Monoclinic Ti4Mo3 from first principles

The starting structure is a calculated one from the Alexandria database (agm005533842).

We optimised the atoms and lattice with plane-wave r2SCAN in our DFT code, keeping the symmetry. For comparison we relaxed it with the hybrid HSE06 (our DFT code), PBEsol (our DFT code) and the machine-learned potential PET-MAD-S 1.6.

Computing times, on virtual CPUs of a shared AMD EPYC server
Method | k-points | One run
r2SCAN (our DFT code) | 13×13×6 | 1.9 min on 2 CPUs
r2SCAN (VASP) | 13×13×6 | not given
PBEsol (our DFT code) | 13×13×6 | 2.1 min on 1 CPU
r2SCAN (our DFT code, second run) | 13×13×6 | 2 min on 1 CPU
HSE12 (our DFT code) | 11×11×5 | 1.8 min on 8 CPUs
HSE06 (our DFT code) | 11×11×5 | 90 s on 8 CPUs
PET-MAD-S 1.6 | n/a | under 1 s on 1 CPU
PBEsol+DMFT (w2dynamics) | 12×12×6 | not given
One run is the wall time to compute the 7-atom cell from scratch, at fixed geometry with those k-points, plus any analysis of its bands, orbitals and charges, which differs between methods. DMFT's k-points and times are for primitive cells, which can have fewer atoms, and one run covers its bands and all the iterations of its loop.

HSE06 tends to make a metal's bands too wide and its moments too large, so a GGA is often nearer to measurement. The density of states is a broadened average over interpolated bands, and can be 20% or more from the value at the Fermi level itself. The k-mesh alone can make changes of about 3% in the density of states, so its trend here is hardly resolved.

The crystal is monoclinic (Cm). Its primitive cell in extended XYZ format, in Å:
7
Lattice="-0.7835 4.9585 -1.5858 -0.7835 4.9585 1.5858 7.1901 0.0026 0" pbc="T T T"
Ti 5.615 9.901 0
Ti 2.949 8.571 0
Ti 0.054 7.209 0
Ti 1.532 4.584 0
Mo 4.342 5.828 0
Mo 5.88 2.842 0
Mo 3.019 1.539 0

Property | Method and value
Formation energy (eV/atom) | r2SCAN gives −0.085, HSE06 gives −0.055, PBEsol gives −0.095, PET-MAD-S 1.6 gives −0.122
Volume per atom (Å³) | r2SCAN gives 16.15, HSE06 gives 16.05, PBEsol gives 15.69, PET-MAD-S 1.6 gives 16.44
Bulk modulus (GPa) | PET-MAD-S 1.6 gives 145
Density of states at E_F (states/eV per atom) | r2SCAN gives 1.08, HSE06 gives 0.74, PBEsol gives 1.18
Highest phonon at Γ (cm⁻¹) | PBEsol gives 264, PET-MAD-S 1.6 gives 264

It has no band gap in r2SCAN, and the states at the Fermi level are mainly Ti d and Mo d. It has none in HSE12 or HSE06 either. Dynamical mean-field theory (PBEsol+DMFT in w2dynamics; U = 3.2 eV and J = 0.53 eV on Mo d; U = 3.7 eV and J = 0.57 eV on Ti d) describes the paramagnet at 600 K. Such results depend on U and J. The paramagnet is a Fermi liquid. It has a mass enhancement of 1.2 and no large unscreened d moment.

At 0 K, PBEsol finds no imaginary vibration at the zone centre.